Relaxed structures: Mg5Hg3S4Se4

Biaxial strain was applied to Mg5Hg3S4Se4 in the (0001) plane. Positive strain is tensile. Indices refer to the conventional cell of the ordered crystal (R3m). The atoms and the rest of the lattice relaxed, so that the only stress is the imposed one.

Mg5Hg3S4Se4 (R3m), -3% biaxial strain in the (0001) plane, relaxed in PBE (VASP):
{"group": "R3m", "cell": {"a": 4.08, "c": 84.655}, "sites": [["Hg", "3a", 0, 0, 0.1265], ["Hg", "3a", 0, 0, 0.5059], ["Hg", "3a", 0, 0, 0.7512], ["Mg", "3a", 0, 0, 0.2502], ["Mg", "3a", 0, 0, 0.3727], ["Mg", "3a", 0, 0, 0.622], ["Mg", "3a", 0, 0, 0.8784], ["Mg", "3a", 0, 0, 0.9973], ["S", "3a", 0, 0, 0.2793], ["S", "3a", 0, 0, 0.5361], ["S", "3a", 0, 0, 0.7811], ["S", "3a", 0, 0, 0.9075], ["Se", "3a", 0, 0, 0.0279], ["Se", "3a", 0, 0, 0.1581], ["Se", "3a", 0, 0, 0.4034], ["Se", "3a", 0, 0, 0.6525]]}

Mg5Hg3S4Se4 (R3m), -1.5% biaxial strain in the (0001) plane, relaxed in PBE (VASP):
{"group": "R3m", "cell": {"a": 4.144, "c": 83.589}, "sites": [["Hg", "3a", 0, 0, 0.2492], ["Hg", "3a", 0, 0, 0.4945], ["Hg", "3a", 0, 0, 0.8739], ["Mg", "3a", 0, 0, 0.0028], ["Mg", "3a", 0, 0, 0.1219], ["Mg", "3a", 0, 0, 0.3782], ["Mg", "3a", 0, 0, 0.6274], ["Mg", "3a", 0, 0, 0.75], ["S", "3a", 0, 0, 0.0924], ["S", "3a", 0, 0, 0.2186], ["S", "3a", 0, 0, 0.4637], ["S", "3a", 0, 0, 0.7205], ["Se", "3a", 0, 0, 0.3472], ["Se", "3a", 0, 0, 0.5963], ["Se", "3a", 0, 0, 0.8417], ["Se", "3a", 0, 0, 0.9718]]}

Mg5Hg3S4Se4 (R3m), +1.5% biaxial strain in the (0001) plane, relaxed in PBE (VASP):
{"group": "R3m", "cell": {"a": 4.27, "c": 81.618}, "sites": [["Hg", "3a", 0, 0, 0.2499], ["Hg", "3a", 0, 0, 0.4952], ["Hg", "3a", 0, 0, 0.8746], ["Mg", "3a", 0, 0, 0.0031], ["Mg", "3a", 0, 0, 0.1222], ["Mg", "3a", 0, 0, 0.3785], ["Mg", "3a", 0, 0, 0.6277], ["Mg", "3a", 0, 0, 0.7503], ["S", "3a", 0, 0, 0.092], ["S", "3a", 0, 0, 0.2182], ["S", "3a", 0, 0, 0.4633], ["S", "3a", 0, 0, 0.7201], ["Se", "3a", 0, 0, 0.3466], ["Se", "3a", 0, 0, 0.5958], ["Se", "3a", 0, 0, 0.8413], ["Se", "3a", 0, 0, 0.9712]]}

Mg5Hg3S4Se4 (R3m), +3% biaxial strain in the (0001) plane, relaxed in PBE (VASP):
{"group": "R3m", "cell": {"a": 4.333, "c": 80.689}, "sites": [["Hg", "3a", 0, 0, 0.1251], ["Hg", "3a", 0, 0, 0.5045], ["Hg", "3a", 0, 0, 0.7498], ["Mg", "3a", 0, 0, 0.2496], ["Mg", "3a", 0, 0, 0.3721], ["Mg", "3a", 0, 0, 0.6214], ["Mg", "3a", 0, 0, 0.8776], ["Mg", "3a", 0, 0, 0.9968], ["S", "3a", 0, 0, 0.2801], ["S", "3a", 0, 0, 0.5368], ["S", "3a", 0, 0, 0.7819], ["S", "3a", 0, 0, 0.9082], ["Se", "3a", 0, 0, 0.0291], ["Se", "3a", 0, 0, 0.1588], ["Se", "3a", 0, 0, 0.4044], ["Se", "3a", 0, 0, 0.6537]]}

Mg5Hg3S4Se4 (R3m), +3% biaxial strain in the (0001) plane, other dimensions held, relaxed in PBE (VASP):
{"group": "R3m", "cell": {"a": 4.333, "c": 82.585}, "sites": [["Hg", "3a", 0, 0, 0.1254], ["Hg", "3a", 0, 0, 0.5046], ["Hg", "3a", 0, 0, 0.7501], ["Mg", "3a", 0, 0, 0.2497], ["Mg", "3a", 0, 0, 0.3725], ["Mg", "3a", 0, 0, 0.6216], ["Mg", "3a", 0, 0, 0.8777], ["Mg", "3a", 0, 0, 0.997], ["S", "3a", 0, 0, 0.2799], ["S", "3a", 0, 0, 0.5364], ["S", "3a", 0, 0, 0.7818], ["S", "3a", 0, 0, 0.9079], ["Se", "3a", 0, 0, 0.0289], ["Se", "3a", 0, 0, 0.1587], ["Se", "3a", 0, 0, 0.4044], ["Se", "3a", 0, 0, 0.6535]]}
